Relaxed structures from a DFT study of Pt on Y's site in Y2O3 (Ia-3)

They can include metastable forms and reference structures, such as a clean host or a free molecule. Learned potentials proposed many of the starting structures, and made any amorphous part.

A periodic cell (O48PtY31, charge -2, atomic moments summing to 0.9 μB), relaxed in r2SCAN:
80
Lattice="0 0 -10.6087 0 10.6087 0 10.6087 0 0" pbc="T T T"
Y 5.286 5.327 -10.593
Y 10.602 5.305 -10.608
Y 7.954 7.613 -10.599
Y 2.653 8.329 -10.591
Y 5.271 10.607 -10.553
O 3.996 1.546 -9.811
O 6.794 3.938 -9.583
O 1.488 6.688 -9.586
O 9.114 9.229 -9.576
O 4.328 8.967 -9.288
O 9.559 1.502 -9.248
O 1.03 3.813 -9.239
O 6.369 6.793 -9.21
O 1.306 9.65 -9.205
O 6.714 1.028 -9.104
O 3.907 4.306 -9.116
O 9.248 6.353 -9.114
Y 5.262 2.611 -8.327
Y 0.051 7.985 -8.28
Y 2.284 5.298 -7.963
Y 7.616 5.306 -7.956
Y 8.315 10.601 -7.964
Y 0.035 2.602 -7.619
Y 5.288 7.975 -7.584
Pt 2.58 9.655 -7.621
O 1.358 1.025 -6.771
O 9.25 4.236 -6.812
O 3.905 6.329 -6.799
O 6.705 9.571 -6.809
O 6.392 3.863 -6.709
O 0.97 6.698 -6.685
O 9.545 9.085 -6.684
O 4.465 1.719 -6.519
O 9.112 1.359 -6.352
O 1.505 3.892 -6.353
O 6.788 6.688 -6.334
O 3.944 9.198 -6.119
Y 2.689 2.249 -5.367
Y 2.6 7.611 -5.352
Y 0.061 10.563 -5.351
Y 5.34 0.081 -5.346
Y 7.945 2.993 -5.333
Y 5.28 5.282 -5.324
Y 10.605 5.257 -5.303
Y 7.946 8.303 -5.296
O 3.789 3.924 -4.257
O 9.103 6.66 -4.263
O 6.834 1.401 -4.231
O 1.486 9.201 -4.221
O 1.037 1.467 -3.927
O 9.538 3.79 -3.927
O 4.256 6.795 -3.936
O 6.36 9.13 -3.924
O 3.934 1.035 -3.783
O 6.669 4.265 -3.818
O 1.362 6.336 -3.825
O 9.233 9.548 -3.807
Y 5.293 2.652 -2.989
Y 10.599 7.949 -2.998
Y 2.306 0 -2.655
Y 3.001 5.317 -2.669
Y 8.283 5.297 -2.654
Y 7.608 10.605 -2.65
Y 0.003 2.646 -2.326
Y 5.292 7.974 -2.321
O 9.221 1.061 -1.51
O 1.361 4.28 -1.523
O 6.671 6.349 -1.496
O 3.917 9.565 -1.496
O 6.357 1.486 -1.383
O 4.27 3.861 -1.399
O 9.552 6.79 -1.381
O 1.023 9.116 -1.386
O 1.477 1.394 -1.067
O 3.796 6.702 -1.05
O 6.808 9.218 -1.054
O 9.107 3.927 -1.047
Y 10.595 0.024 -0.03
Y 7.934 2.308 -0.003
Y 2.668 3.001 -0.013

A periodic cell (O48PtY31, atomic moments summing to 0.9 μB), relaxed in r2SCAN:
80
Lattice="0 0 -10.6087 0 10.6087 0 10.6087 0 0" pbc="T T T"
Y 0.025 0.044 -10.6
Y 5.304 0.036 -10.594
Y 7.953 7.626 -10.605
Y 2.661 8.341 -10.579
O 3.936 1.528 -9.824
O 6.777 3.931 -9.577
O 1.484 6.714 -9.561
O 9.165 9.237 -9.568
O 9.564 1.504 -9.239
O 1.017 3.834 -9.243
O 6.303 6.844 -9.236
O 6.709 1.042 -9.117
O 3.904 4.29 -9.125
O 9.21 6.355 -9.105
O 4.158 9.293 -9.081
O 1.435 9.62 -9.037
Y 5.258 2.611 -8.366
Y 0.008 7.953 -8.282
Y 2.291 5.301 -7.961
Y 7.584 5.298 -7.963
Y 8.32 10.606 -7.96
Pt 2.873 10.557 -7.914
Y 0.013 2.645 -7.64
Y 5.27 7.982 -7.576
O 1.433 0.977 -6.87
O 4.155 1.29 -6.841
O 9.211 4.243 -6.821
O 3.903 6.334 -6.799
O 6.702 9.555 -6.804
O 6.3 3.76 -6.691
O 1.015 6.766 -6.678
O 9.561 9.096 -6.679
O 9.163 1.364 -6.351
O 1.485 3.888 -6.358
O 6.777 6.67 -6.352
O 3.872 9.133 -6.175
Y 2.658 2.259 -5.342
Y 7.948 2.978 -5.323
Y 5.286 5.286 -5.318
Y 10.592 5.282 -5.306
Y 2.625 7.58 -5.293
Y 7.956 8.283 -5.305
Y 0.024 10.558 -5.32
Y 5.311 10.579 -5.328
O 6.797 1.371 -4.276
O 3.796 3.897 -4.294
O 9.112 6.671 -4.257
O 1.487 9.212 -4.223
O 1.054 1.484 -3.974
O 9.543 3.797 -3.941
O 4.253 6.771 -3.917
O 6.357 9.109 -3.93
O 3.932 1.04 -3.846
O 6.674 4.252 -3.825
O 1.352 6.33 -3.805
O 9.241 9.557 -3.821
Y 5.302 2.649 -3.002
Y 10.604 7.949 -2.979
Y 2.324 -0.001 -2.653
Y 2.995 5.306 -2.661
Y 8.283 5.3 -2.656
Y 7.617 10.605 -2.657
Y 10.605 2.654 -2.333
Y 5.303 7.958 -2.312
O 9.245 1.039 -1.491
O 1.351 4.282 -1.52
O 6.676 6.353 -1.493
O 3.932 9.56 -1.468
O 6.37 1.496 -1.396
O 4.259 3.851 -1.413
O 9.546 6.803 -1.375
O 1.053 9.118 -1.335
O 1.484 1.395 -1.087
O 9.114 3.928 -1.056
O 3.798 6.711 -1.026
O 6.803 9.23 -1.049
Y 7.956 2.315 -0.009
Y 2.641 3.03 -0.031
Y 5.288 5.316 -0.004
Y 10.595 5.319 -0.008

A periodic cell (O48PtY31, charge +2, atomic moments summing to 0.9 μB), relaxed in r2SCAN:
80
Lattice="0 0 -10.6087 0 10.6087 0 10.6087 0 0" pbc="T T T"
Y 0.021 0.06 -10.607
Y 7.967 7.634 -10.601
Y 2.674 8.323 -10.602
O 6.786 3.936 -9.558
O 1.492 6.728 -9.553
O 9.2 9.249 -9.559
O 3.549 1.285 -9.432
O 9.555 1.503 -9.232
O 1.022 3.849 -9.242
O 6.301 6.845 -9.235
O 6.655 1.062 -9.126
O 3.916 4.226 -9.123
O 9.219 6.375 -9.095
O 4.241 9.315 -9.101
O 1.581 9.652 -8.991
Y 5.308 2.665 -8.301
Y 0.012 7.948 -8.273
Pt 3.035 0 -7.96
Y 8.306 0.001 -7.959
Y 2.307 5.304 -7.959
Y 7.61 5.304 -7.959
Y 0.013 2.661 -7.645
Y 5.307 7.944 -7.617
O 1.58 0.958 -6.927
O 4.242 1.292 -6.818
O 9.219 4.233 -6.822
O 3.916 6.383 -6.794
O 6.656 9.546 -6.793
O 6.302 3.764 -6.682
O 1.022 6.761 -6.676
O 9.555 9.106 -6.685
O 3.546 9.324 -6.487
O 9.2 1.359 -6.358
O 1.493 3.881 -6.364
O 6.787 6.673 -6.36
Y 2.674 2.286 -5.316
Y 7.967 2.975 -5.317
Y 5.301 5.31 -5.299
Y 10.592 5.277 -5.304
Y 2.594 7.582 -5.296
Y 7.964 8.279 -5.305
Y 0.023 10.549 -5.312
Y 5.334 10.589 -5.287
O 6.786 1.352 -4.292
O 3.811 3.912 -4.279
O 9.124 6.678 -4.254
O 1.505 9.212 -4.226
O 1.064 1.489 -3.992
O 9.549 3.797 -3.939
O 4.244 6.812 -3.934
O 6.349 9.108 -3.926
O 3.941 1.035 -3.849
O 6.682 4.249 -3.826
O 1.372 6.338 -3.818
O 9.252 9.571 -3.825
Y 5.305 2.661 -3.004
Y 10.605 7.949 -2.97
Y 2.327 0 -2.655
Y 7.627 0 -2.655
Y 3.001 5.304 -2.655
Y 8.288 5.305 -2.654
Y 10.606 2.661 -2.339
Y 5.306 7.948 -2.305
O 9.252 1.039 -1.484
O 1.372 4.272 -1.49
O 6.682 6.36 -1.482
O 3.941 9.574 -1.461
O 6.349 1.502 -1.383
O 4.244 3.797 -1.374
O 9.549 6.812 -1.37
O 1.065 9.12 -1.317
O 1.504 1.397 -1.082
O 9.124 3.931 -1.055
O 3.811 6.697 -1.03
O 6.787 9.257 -1.017
Y 5.334 0.02 -0.023
Y 7.964 2.33 -0.004
Y 2.594 3.027 -0.013
Y 5.301 5.3 -0.009
Y 10.591 5.332 -0.005

A periodic cell (O48PtY31, atomic moments summing to 0.9 μB), relaxed in r2SCAN:
80
Lattice="0 0 -10.6087 0 10.6087 0 10.6087 0 0" pbc="T T T"
Y 5.306 0.036 -10.59
Y 5.28 5.339 -10.601
Y 7.942 7.644 -10.597
Y 2.65 8.367 -10.58
O 3.837 1.468 -9.707
O 6.773 3.954 -9.567
O 1.477 6.738 -9.564
O 9.156 9.258 -9.57
O 9.552 1.528 -9.247
O 1.013 3.855 -9.244
O 6.297 6.859 -9.231
O 6.689 1.071 -9.116
O 3.9 4.281 -9.123
O 9.207 6.379 -9.1
O 4.136 9.337 -9.08
O 1.415 9.66 -9.061
Y 5.269 2.648 -8.336
Y 0.005 7.978 -8.283
Pt 2.841 0.122 -8.053
Y 8.312 0.018 -7.963
Y 2.286 5.322 -7.96
Y 7.579 5.33 -7.957
Y 10.603 2.674 -7.645
Y 5.25 8.016 -7.55
O 1.419 1.005 -6.898
O 4.134 1.333 -6.848
O 9.203 4.27 -6.815
O 3.899 6.324 -6.797
O 6.708 9.586 -6.807
O 6.299 3.775 -6.683
O 1.013 6.791 -6.681
O 9.559 9.121 -6.684
O 9.157 1.388 -6.355
O 1.475 3.909 -6.362
O 6.771 6.693 -6.343
O 3.991 9.047 -6.031
Y 2.654 2.287 -5.342
Y 7.949 2.996 -5.313
Y 5.284 5.305 -5.307
Y 10.59 5.309 -5.305
Y 2.641 7.587 -5.274
Y 7.949 8.311 -5.304
Y 0.012 10.579 -5.323
Y 5.301 10.587 -5.327
O 6.803 1.395 -4.254
O 3.792 3.911 -4.284
O 9.108 6.696 -4.258
O 1.475 9.228 -4.233
O 1.046 1.504 -3.983
O 9.543 3.823 -3.938
O 4.257 6.756 -3.888
O 6.373 9.129 -3.909
O 3.925 1.065 -3.848
O 6.673 4.269 -3.818
O 1.346 6.338 -3.785
O 9.24 9.587 -3.823
Y 5.298 2.664 -3.002
Y 10.598 7.969 -2.981
Y 2.317 0.013 -2.666
Y 7.611 0.015 -2.654
Y 8.278 5.325 -2.656
Y 2.989 5.312 -2.646
Y 10.599 2.675 -2.335
Y 5.297 7.973 -2.31
O 9.231 1.071 -1.495
O 1.348 4.286 -1.502
O 6.669 6.37 -1.486
O 3.926 9.585 -1.468
O 6.343 1.512 -1.377
O 4.249 3.843 -1.389
O 9.539 6.825 -1.371
O 1.047 9.139 -1.344
O 1.484 1.408 -1.093
O 9.105 3.951 -1.056
O 3.79 6.726 -1.015
O 6.788 9.253 -1.028
Y 0.012 0.065 -0.001
Y 7.947 2.341 -0.007
Y 2.625 3.032 -0.017
Y 10.588 5.339 -0.007

A periodic cell (O48PtY31, atomic moments summing to 1 μB), relaxed in r2SCAN:
80
Lattice="0 0 -10.6087 0 10.6087 0 10.6087 0 0" pbc="T T T"
Y 2.633 2.983 -10.603
Y 0.015 5.316 -10.587
Y 5.308 5.306 -10.585
Y 7.973 7.591 -10.573
Y 2.725 8.323 -10.576
Y 5.364 10.505 -10.566
O 3.84 1.285 -9.616
O 6.801 3.903 -9.561
O 9.186 9.219 -9.551
O 1.518 6.733 -9.535
O 4.42 8.934 -9.338
O 9.57 1.496 -9.231
O 1.032 3.819 -9.221
O 6.397 6.739 -9.203
O 6.711 1.024 -9.101
O 3.921 4.208 -9.113
O 9.274 6.356 -9.059
O 1.482 9.785 -9.082
Y 5.332 2.635 -8.324
Y 0.052 7.971 -8.271
Pt 2.731 0.487 -8.124
Y 2.307 5.281 -7.939
Y 7.624 5.287 -7.944
Y 8.332 10.588 -7.943
Y -0.001 2.633 -7.614
Y 5.272 7.956 -7.58
O 1.376 0.889 -6.762
O 4.056 1.49 -6.845
O 9.238 4.22 -6.794
O 3.923 6.261 -6.785
O 6.72 9.553 -6.809
O 6.338 3.734 -6.673
O 1.042 6.764 -6.668
O 9.578 9.079 -6.661
O 9.157 1.347 -6.33
O 1.479 3.869 -6.344
O 6.808 6.637 -6.322
O 3.986 9.037 -6.115
Y 5.279 10.55 -5.354
Y 2.637 2.292 -5.264
Y 7.97 2.961 -5.287
Y 5.308 5.266 -5.294
Y 10.607 5.285 -5.291
Y 2.68 7.568 -5.275
Y 7.947 8.269 -5.294
Y 10.589 10.531 -5.243
O 6.798 1.358 -4.269
O 3.809 3.881 -4.25
O 9.123 6.66 -4.24
O 1.487 9.185 -4.223
O 3.929 1.028 -3.853
O 1.034 1.467 -3.931
O 9.571 3.793 -3.914
O 4.284 6.722 -3.889
O 6.354 9.107 -3.927
O 6.692 4.227 -3.794
O 1.373 6.295 -3.773
O 9.233 9.526 -3.784
Y 5.313 2.611 -2.985
Y 0.016 7.922 -2.959
Y 2.33 10.576 -2.651
Y 7.605 10.593 -2.66
Y 3.013 5.275 -2.628
Y 8.301 5.285 -2.635
Y 0.005 2.649 -2.303
Y 5.32 7.929 -2.313
O 9.239 1.043 -1.502
O 1.387 4.246 -1.458
O 6.691 6.326 -1.472
O 3.96 9.559 -1.511
O 6.353 1.456 -1.367
O 4.268 3.779 -1.357
O 9.567 6.78 -1.349
O 1.06 9.106 -1.339
O 1.511 1.375 -1.068
O 9.133 3.922 -1.021
O 3.813 6.67 -1.03
O 6.847 9.195 -1.046
Y 0.02 0.025 -0.015
Y 7.957 2.292 -0.005

A periodic cell (O48PtY31, charge -1), relaxed in r2SCAN:
80
Lattice="0 0 -10.6087 0 10.6087 0 10.6087 0 0" pbc="T T T"
Y 5.333 0.029 -10.575
Y 0.041 0.061 -10.59
Y 5.291 5.342 -10.597
Y 7.957 7.64 -10.596
Y 2.674 8.372 -10.558
O 4.158 1.687 -10.027
O 6.79 3.952 -9.575
O 1.491 6.729 -9.565
O 9.155 9.252 -9.574
O 9.58 1.53 -9.241
O 1.022 3.857 -9.238
O 6.312 6.866 -9.225
O 6.745 1.047 -9.1
O 3.907 4.315 -9.107
O 9.214 6.36 -9.104
O 4.124 9.335 -9.059
O 1.364 9.605 -9.053
Y 5.261 2.608 -8.375
Y 0.011 7.968 -8.278
Pt 2.757 0.016 -7.959
Y 8.345 0.017 -7.955
Y 2.295 5.321 -7.956
Y 7.578 5.321 -7.956
Y 0.011 2.675 -7.635
Y 5.261 8.033 -7.537
O 1.365 1.036 -6.862
O 4.124 1.304 -6.856
O 9.216 4.285 -6.806
O 3.907 6.325 -6.804
O 6.745 9.593 -6.813
O 6.314 3.774 -6.687
O 1.021 6.788 -6.674
O 9.58 9.112 -6.671
O 9.154 1.392 -6.339
O 1.489 3.915 -6.347
O 6.79 6.692 -6.338
O 4.159 8.953 -5.884
Y 2.675 2.272 -5.357
Y 5.333 0.005 -5.339
Y 7.958 3.004 -5.315
Y 0 5.308 -5.297
Y 5.292 5.297 -5.316
Y 2.666 7.594 -5.273
Y 7.963 8.312 -5.296
Y 0.042 10.582 -5.322
O 6.828 1.404 -4.258
O 3.807 3.903 -4.296
O 9.124 6.696 -4.25
O 1.508 9.234 -4.228
O 1.071 1.506 -3.967
O 9.562 3.819 -3.929
O 4.282 6.735 -3.877
O 6.42 9.139 -3.896
O 3.949 1.066 -3.838
O 6.689 4.276 -3.816
O 1.365 6.348 -3.788
O 9.273 9.579 -3.815
Y 5.319 2.663 -2.984
Y 0.016 7.975 -2.976
Y 2.348 0.016 -2.65
Y 7.644 0.018 -2.653
Y 3.014 5.321 -2.652
Y 8.297 5.322 -2.651
Y 0.014 2.669 -2.324
Y 5.321 7.978 -2.32
O 9.273 1.063 -1.487
O 1.364 4.296 -1.513
O 6.689 6.366 -1.486
O 3.95 9.575 -1.468
O 6.421 1.505 -1.408
O 4.28 3.906 -1.426
O 9.562 6.825 -1.371
O 1.07 9.141 -1.34
O 1.509 1.41 -1.079
O 9.125 3.949 -1.051
O 3.807 6.74 -1.006
O 6.83 9.239 -1.048
Y 7.963 2.332 -0.006
Y 2.666 3.046 -0.029
Y -0.001 5.336 -0.004

A periodic cell (O48PtY31, charge -2, atomic moments summing to 0.9 μB), relaxed in r2SCAN:
80
Lattice="0 0 -10.6087 0 10.6087 0 10.6087 0 0" pbc="T T T"
Y 5.298 0.003 -10.569
Y 5.303 5.339 -10.605
Y 2.688 8.35 -10.587
O 4.017 1.551 -9.826
O 6.81 3.946 -9.596
O 1.514 6.706 -9.587
O 9.125 9.239 -9.587
O 9.573 1.512 -9.259
O 1.046 3.822 -9.252
O 4.401 8.955 -9.341
O 6.393 6.792 -9.219
O 1.31 9.671 -9.195
O 6.734 1.039 -9.116
O 3.925 4.314 -9.128
O 9.269 6.359 -9.125
Y 5.279 2.618 -8.338
Y 0.061 7.994 -8.286
Y 8.331 0.001 -7.975
Y 2.302 5.303 -7.973
Y 7.635 5.313 -7.97
Y 0.051 2.61 -7.635
Y 5.304 7.991 -7.608
Pt 2.534 9.707 -7.568
O 1.396 1.017 -6.808
O 9.269 4.24 -6.826
O 3.918 6.345 -6.813
O 6.714 9.579 -6.819
O 6.413 3.869 -6.719
O 0.987 6.702 -6.695
O 9.55 9.089 -6.694
O 4.482 1.725 -6.531
O 9.142 1.363 -6.363
O 1.52 3.893 -6.365
O 6.805 6.695 -6.346
O 3.942 9.216 -6.125
Y 5.354 0.089 -5.352
Y 2.713 2.262 -5.375
Y 2.614 7.615 -5.355
Y 0.089 10.554 -5.37
Y 7.968 2.999 -5.344
Y 0.011 5.262 -5.313
Y 5.298 5.292 -5.34
Y 7.962 8.306 -5.306
O 3.806 3.934 -4.27
O 9.12 6.667 -4.271
O 6.851 1.41 -4.247
O 1.504 9.204 -4.217
O 1.057 1.472 -3.951
O 9.555 3.799 -3.937
O 4.276 6.802 -3.947
O 6.378 9.138 -3.935
O 3.953 1.05 -3.791
O 6.69 4.276 -3.834
O 1.377 6.338 -3.832
O 9.257 9.554 -3.82
Y 5.317 2.666 -3.001
Y 0.011 7.955 -3.001
Y 2.324 0.008 -2.663
Y 7.633 0.008 -2.667
Y 3.021 5.328 -2.676
Y 8.302 5.303 -2.663
Y 0.022 2.653 -2.343
Y 5.308 7.983 -2.329
O 9.242 1.072 -1.523
O 1.382 4.286 -1.534
O 6.689 6.357 -1.508
O 3.938 9.58 -1.514
O 6.382 1.498 -1.402
O 4.288 3.87 -1.411
O 9.568 6.8 -1.39
O 1.042 9.125 -1.385
O 1.494 1.404 -1.081
O 9.133 3.937 -1.057
O 3.808 6.713 -1.059
O 6.836 9.227 -1.077
Y 0.002 0.033 -0.04
Y 7.952 2.321 -0.017
Y 2.688 3.008 -0.024
Y 0.017 5.32 -0.011
Y 7.968 7.619 0.001

A periodic cell (O48PtY31, charge -2, atomic moments summing to 0.9 μB), relaxed in r2SCAN:
80
Lattice="0 0 -10.6087 0 10.6087 0 10.6087 0 0" pbc="T T T"
Y 5.256 0.009 -10.573
O 3.987 1.554 -9.828
O 6.784 3.944 -9.597
O 1.473 6.689 -9.607
O 9.107 9.236 -9.595
O 9.549 1.509 -9.266
O 1.018 3.824 -9.255
O 4.289 8.988 -9.284
O 6.352 6.803 -9.231
O 1.31 9.641 -9.231
O 6.7 1.033 -9.122
O 3.897 4.316 -9.135
O 9.234 6.361 -9.129
Y 5.248 2.62 -8.341
Y 0.039 7.992 -8.298
Y 8.305 -0.001 -7.982
Y 2.274 5.306 -7.977
Y 7.604 5.314 -7.971
Pt 2.627 9.6 -7.683
Y 0.021 2.616 -7.634
Y 5.283 7.972 -7.595
O 1.321 1.069 -6.766
O 9.233 4.249 -6.824
O 3.898 6.327 -6.812
O 6.697 9.576 -6.827
O 6.379 3.87 -6.725
O 0.957 6.708 -6.703
O 9.54 9.098 -6.7
O 4.453 1.722 -6.535
O 9.085 1.371 -6.371
O 1.495 3.914 -6.365
O 6.777 6.694 -6.349
O 3.949 9.188 -6.136
Y 5.329 0.088 -5.363
Y 2.67 2.257 -5.389
Y 2.589 7.613 -5.368
Y 0.041 10.589 -5.366
Y 7.931 3.004 -5.345
Y 5.267 5.285 -5.337
Y 10.593 5.266 -5.32
Y 7.936 8.311 -5.314
O 3.777 3.929 -4.268
O 9.09 6.67 -4.28
O 1.472 9.213 -4.252
O 6.821 1.408 -4.244
O 4.244 6.8 -3.952
O 1.027 1.475 -3.93
O 9.527 3.799 -3.941
O 6.349 9.135 -3.94
O 3.92 1.038 -3.801
O 6.655 4.27 -3.83
O 1.349 6.344 -3.84
O 9.219 9.558 -3.824
Y 5.279 2.656 -3.007
Y 10.588 7.957 -3.02
Y 2.293 0.006 -2.674
Y 7.595 0.003 -2.666
Y 2.987 5.323 -2.686
Y 8.272 5.304 -2.672
Y 10.597 2.653 -2.34
Y 5.282 7.978 -2.338
O 9.209 1.064 -1.523
O 1.349 4.285 -1.537
O 6.662 6.356 -1.513
O 3.906 9.567 -1.51
O 6.342 1.489 -1.397
O 4.255 3.865 -1.416
O 9.542 6.799 -1.399
O 1.01 9.123 -1.41
O 1.467 1.4 -1.08
O 9.093 3.935 -1.062
O 3.787 6.705 -1.066
O 6.794 9.224 -1.067
Y 10.59 0.03 -0.042
Y 7.923 2.314 -0.019
Y 2.655 3.008 -0.026
Y 5.277 5.328 -0.006
Y 10.589 5.311 -0.015
Y 7.944 7.62 -0.009
Y 2.634 8.326 -0.011

A periodic cell (O48PtY31, charge -3), relaxed in r2SCAN:
80
Lattice="0 0 -10.6087 0 10.6087 0 10.6087 0 0" pbc="T T T"
Y 0.031 0.017 -10.581
Y 2.69 2.97 -10.595
Y 5.323 5.295 -10.584
Y 7.969 7.596 -10.602
Y 5.291 10.558 -10.55
O 4.025 1.514 -9.805
O 6.801 3.906 -9.567
O 1.532 6.599 -9.605
O 9.11 9.22 -9.58
O 4.435 8.857 -9.429
O 1.371 9.284 -9.403
O 9.494 1.582 -9.264
O 1.053 3.802 -9.227
O 6.414 6.746 -9.218
O 6.718 0.995 -9.099
O 3.939 4.277 -9.105
O 9.264 6.32 -9.124
Y 5.273 2.569 -8.306
Y 0.02 7.946 -8.295
Y 2.325 5.297 -7.958
Y 7.618 5.298 -7.958
Pt 1.42 10.606 -7.957
Y 8.371 10.602 -7.957
Y 0.018 2.652 -7.623
Y 5.273 8.025 -7.611
O 9.264 4.277 -6.792
O 3.938 6.319 -6.813
O 6.717 9.6 -6.819
O 6.412 3.848 -6.699
O 1.054 6.795 -6.69
O 9.495 9.015 -6.652
O 1.359 1.32 -6.508
O 4.431 1.735 -6.491
O 9.104 1.376 -6.339
O 1.537 4.001 -6.31
O 6.801 6.689 -6.349
O 4.024 9.081 -6.114
Y 5.29 0.038 -5.369
Y 2.737 2.355 -5.25
Y 7.968 3 -5.316
Y 0.026 5.312 -5.308
Y 5.321 5.299 -5.334
Y 2.689 7.628 -5.321
Y 7.927 8.3 -5.3
Y 0.028 10.581 -5.333
O 9.111 6.674 -4.259
O 1.496 9.219 -4.273
O 6.847 1.399 -4.239
O 3.865 3.964 -4.217
O 1.048 1.47 -3.854
O 9.59 3.809 -3.926
O 4.292 6.774 -3.927
O 6.368 9.138 -3.915
O 3.95 1.06 -3.756
O 6.711 4.271 -3.815
O 1.388 6.344 -3.795
O 9.242 9.562 -3.811
Y 5.342 2.638 -2.979
Y 0.01 7.967 -3.011
Y 3.025 5.299 -2.654
Y 8.327 5.297 -2.654
Y 2.31 10.602 -2.654
Y 7.622 10.604 -2.655
Y 0.011 2.628 -2.297
Y 5.34 7.956 -2.331
O 3.949 9.534 -1.551
O 9.244 1.034 -1.495
O 1.388 4.253 -1.514
O 6.712 6.326 -1.494
O 1.045 9.126 -1.45
O 6.369 1.459 -1.394
O 4.292 3.822 -1.383
O 9.589 6.786 -1.381
O 3.865 6.631 -1.089
O 6.848 9.197 -1.073
O 1.498 1.377 -1.034
O 9.111 3.921 -1.048
Y 2.734 8.239 -0.059
Y 7.926 2.295 -0.009
Y 0.025 5.283 0

A periodic cell (O96PtY63, charge +1), relaxed in r2SCAN:
160
Lattice="-10.6087 -10.6087 0 -10.6087 0 -10.6087 0 -10.6087 -10.6087" pbc="T T T"
Y -21.156 -21.166 -21.191
O -12.01 -11.975 -20.169
O -14.856 -14.418 -19.841
O -17.3 -16.965 -19.732
Y -13.605 -15.917 -18.57
Y -12.885 -10.608 -18.565
Y -15.906 -13.26 -18.222
Y -10.56 -7.958 -18.239
O -9.039 -9.625 -17.512
O -16.948 -19.915 -17.419
O -17.291 -14.867 -17.41
O -14.513 -11.651 -17.411
O -14.924 -17.449 -17.297
O -11.631 -12.114 -17.294
O -19.702 -17.314 -16.965
O -14.416 -14.548 -16.956
O -12.01 -9.242 -16.961
Y -13.278 -18.239 -15.919
Y -21.204 -15.919 -15.915
Y -15.919 -15.912 -15.914
Y -10.631 -15.934 -15.91
Y -18.562 -13.601 -15.914
Y -13.254 -12.92 -15.916
Y -10.547 -10.66 -15.94
Y -7.929 -8.335 -15.941
O -14.446 -19.869 -14.89
O -17.407 -17.311 -14.886
O -12.109 -14.538 -14.863
O -14.404 -9.23 -14.879
O -9.111 -12.01 -14.839
O -9.542 -9.114 -14.59
O -11.677 -17.421 -14.538
O -16.954 -14.422 -14.532
O -14.857 -12.101 -14.531
O -6.677 -9.576 -14.455
O -11.644 -6.798 -14.543
O -14.546 -16.97 -14.424
O -19.831 -14.87 -14.419
O -9.251 -14.885 -14.415
O -11.966 -11.636 -14.443
Y -15.914 -18.574 -13.605
Y -10.617 -13.263 -13.595
Y -18.213 -15.913 -13.261
Y -12.938 -15.913 -13.261
Y -13.594 -10.602 -13.269
Y -8.294 -10.616 -13.261
Y -2.986 -10.615 -13.253
Y -12.907 -5.304 -13.261
Y -10.617 -18.563 -12.927
Y -15.913 -13.252 -12.916
Y -5.301 -13.27 -12.904
Y -10.598 -7.956 -12.934
O -11.966 -20.19 -12.079
O -9.251 -16.941 -12.107
O -14.546 -14.857 -12.098
O -17.285 -11.641 -12.067
O -6.674 -11.646 -12.104
O -11.983 -9.558 -12.11
O -9.223 -6.347 -12.103
O -11.677 -14.405 -11.984
O -9.565 -12.098 -11.983
O -14.871 -9.095 -11.991
O -4.249 -9.117 -11.99
O -6.346 -6.796 -11.99
O -11.644 -3.81 -11.979
O -20.151 -12.104 -11.932
O -12.109 -17.288 -11.659
O -6.797 -14.537 -11.651
O -9.111 -9.229 -11.671
O -12.085 -6.68 -11.654
O -17.406 -14.515 -11.636
O -14.445 -11.957 -11.632
O -3.795 -11.987 -11.643
Y -8.001 -18.193 -10.615
Y -10.631 -15.893 -10.612
Y -13.278 -13.587 -10.603
Y -18.537 -12.883 -10.581
Y -7.956 -12.912 -10.606
Y -15.918 -10.556 -10.621
Y -10.609 -10.604 -10.608
Y -5.295 -10.61 -10.603
Y -13.25 -8.29 -10.614
Y -2.645 -8.298 -10.606
Y -7.954 -7.617 -10.608
Y -10.595 -5.298 -10.607
Y -5.31 -5.306 -10.608
Y -13.234 -2.984 -10.597
O -9.125 -14.524 -9.569
O -12.11 -11.975 -9.566
O -6.787 -9.231 -9.568
O -14.428 -6.686 -9.566
O -3.807 -6.669 -9.566
O -9.093 -3.903 -9.557
O -17.623 -9.269 -9.506
O -9.585 -17.374 -9.238
O -14.924 -14.378 -9.225
O -6.342 -12.103 -9.23
O -11.666 -9.118 -9.227
O -1.022 -9.103 -9.227
O -9.565 -6.799 -9.229
O -12.011 -14.849 -9.116
O -16.947 -11.911 -9.103
O -9.231 -11.645 -9.116
O -3.905 -9.566 -9.111
O -14.56 -9.547 -9.129
O -6.682 -6.351 -9.112
O -11.967 -4.251 -9.094
O -9.039 -0.984 -9.011
Y -10.613 -13.251 -8.302
Y -15.931 -7.959 -8.322
Y -5.297 -7.957 -8.3
Y -10.56 -2.65 -8.282
Y -8.302 -15.897 -7.963
Pt -18.137 -10.609 -7.956
Y -12.939 -10.609 -7.957
Y -7.607 -10.609 -7.957
Y -2.996 -5.301 -7.952
Y -8.302 -5.321 -7.95
Y -10.613 -7.966 -7.611
Y -5.322 -2.649 -7.591
O -14.56 -11.671 -6.784
O -9.231 -9.572 -6.797
O -12.011 -6.368 -6.797
O -1.359 -6.357 -6.819
O -6.691 -4.252 -6.789
O -9.565 -14.419 -6.683
O -11.666 -12.1 -6.686
O -6.342 -9.115 -6.683
O -4.247 -6.799 -6.681
O -9.585 -3.844 -6.676
O -7.015 -1.339 -6.408
O -6.787 -11.986 -6.346
O -12.11 -9.243 -6.347
O -9.125 -6.694 -6.343
O -3.819 -3.923 -6.348
Y -13.25 -12.928 -5.299
Y -10.609 -10.614 -5.305
Y -5.295 -10.607 -5.31
Y -7.956 -8.306 -5.307
Y -2.626 -7.624 -5.316
Y -5.302 -5.307 -5.301
Y -8.001 -3.024 -5.299
Y -5.309 -0.053 -5.292
O -6.797 -6.68 -4.262
O -1.476 -3.928 -4.26
O -9.111 -11.989 -4.242
O -9.565 -9.12 -3.931
O -6.356 -3.8 -3.93
O -4.263 -1.514 -3.922
O -11.983 -11.659 -3.803
O -6.674 -9.571 -3.809
O -3.912 -6.347 -3.82
Y -10.598 -13.261 -2.979
Y -5.301 -7.947 -3.009
Y -8.294 -10.602 -2.652
Y -7.618 -5.304 -2.652
O -3.912 -4.262 -1.484
O -6.356 -6.809 -1.375
O -9.111 -9.208 -1.075
Y -5.302 -5.301 -0.003
